Relaxed structures: Bi2Sb2Se3STe2

The S and Se atoms of Bi2Sb2Se3STe2 were arranged in different patterns on the sites that they share. All patterns used one cell of 20 atoms with 8 of these sites, and the atoms and the lattice relaxed.

Bi2Sb2Se3STe2 (Pm), relaxed in PBE+D3(BJ) (Quantum ESPRESSO):
{"group": "Pm", "cell": {"a": 7.175, "b": 4.144, "c": 9.823, "beta": 104.04}, "sites": [["Bi", "1a", 0.5963, 0, 0.7834], ["Bi", "1b", 0.0931, 0.5, 0.7831], ["S", "1a", 0.7834, 0, 0.3586], ["Sb", "1a", 0.4138, 0, 0.223], ["Sb", "1b", 0.9012, 0.5, 0.2197], ["Se", "1a", 0.2043, 0, 0.6182], ["Se", "1b", 0.2941, 0.5, 0.377], ["Se", "1b", 0.7077, 0.5, 0.6168], ["Te", "1a", 0.0036, 0, 0.0124], ["Te", "1b", 0.5027, 0.5, 0.0078]]}

Bi2Sb2Se3STe2 (Pm), relaxed in LDA (VASP):
{"group": "Pm", "cell": {"a": 7.134, "b": 4.119, "c": 9.692, "beta": 104.14}, "sites": [["Bi", "1a", 0.5958, 0, 0.782], ["Bi", "1b", 0.0927, 0.5, 0.7814], ["S", "1a", 0.7844, 0, 0.3617], ["Sb", "1a", 0.4142, 0, 0.2246], ["Sb", "1b", 0.9016, 0.5, 0.2215], ["Se", "1a", 0.2036, 0, 0.6145], ["Se", "1b", 0.2949, 0.5, 0.3802], ["Se", "1b", 0.7063, 0.5, 0.6133], ["Te", "1a", 0.0037, 0, 0.0126], ["Te", "1b", 0.5027, 0.5, 0.0081]]}

Bi2Sb2Se3STe2 (R3m), relaxed in LDA (VASP):
{"group": "R3m", "cell": {"a": 8.238, "c": 28.21}, "sites": [["Bi", "3a", 0, 0, 0.592], ["Bi", "9b", 0.168, 0.336, 0.9255], ["S", "3a", 0, 0, 0.209], ["S", "3a", 0, 0, 0.7853], ["Sb", "3a", 0, 0, 0.4065], ["Sb", "9b", 0.0043, 0.5021, 0.4055], ["Se", "9b", 0.0008, 0.5004, 0.7917], ["Se", "9b", 0.1672, 0.3344, 0.5363], ["Te", "3a", 0, 0, 0.0014], ["Te", "9b", 0.0001, 0.5001, 0.0011]]}

Bi2Sb2Se3STe2 (Cm), relaxed in PBE+D3(BJ) (Quantum ESPRESSO):
{"group": "Cm", "cell": {"a": 14.353, "b": 8.289, "c": 10.671, "beta": 116.72}, "sites": [["Bi", "2a", 0.0919, 0, 0.7721], ["Bi", "2a", 0.0941, 0.5, 0.7726], ["Bi", "4b", 0.3418, 0.2541, 0.7725], ["S", "2a", 0.2103, 0.5, 0.6244], ["S", "2a", 0.2836, 0.5, 0.3478], ["Sb", "2a", 0.403, 0.5, 0.2094], ["Sb", "2a", 0.4065, 0, 0.2121], ["Sb", "4b", 0.1562, 0.2552, 0.2093], ["Se", "2a", 0.2041, 0, 0.608], ["Se", "2a", 0.2911, 0, 0.3655], ["Se", "4b", 0.0413, 0.2528, 0.3664], ["Se", "4b", 0.4535, 0.252, 0.6069], ["Te", "2a", 0.0023, 0, 0.0019], ["Te", "2a", 0.4998, 0, 0.994], ["Te", "4b", 0.2511, 0.2505, 0.9977]]}

Bi2Sb2Se3STe2 (Cm), relaxed in LDA (VASP):
{"group": "Cm", "cell": {"a": 14.272, "b": 8.242, "c": 10.544, "beta": 116.91}, "sites": [["Bi", "2a", 0.0912, 0, 0.7702], ["Bi", "2a", 0.0937, 0.5, 0.7714], ["Bi", "4b", 0.3414, 0.254, 0.7711], ["S", "2a", 0.209, 0.5, 0.621], ["S", "2a", 0.2847, 0.5, 0.3504], ["Sb", "2a", 0.4034, 0.5, 0.2107], ["Sb", "2a", 0.4072, 0, 0.2139], ["Sb", "4b", 0.1568, 0.2551, 0.2111], ["Se", "2a", 0.203, 0, 0.6045], ["Se", "2a", 0.2922, 0, 0.3688], ["Se", "4b", 0.0423, 0.2526, 0.3695], ["Se", "4b", 0.4524, 0.2516, 0.6034], ["Te", "2a", 0.0025, 0, 0.002], ["Te", "2a", 0.4999, 0, 0.9944], ["Te", "4b", 0.2511, 0.2502, 0.9978]]}
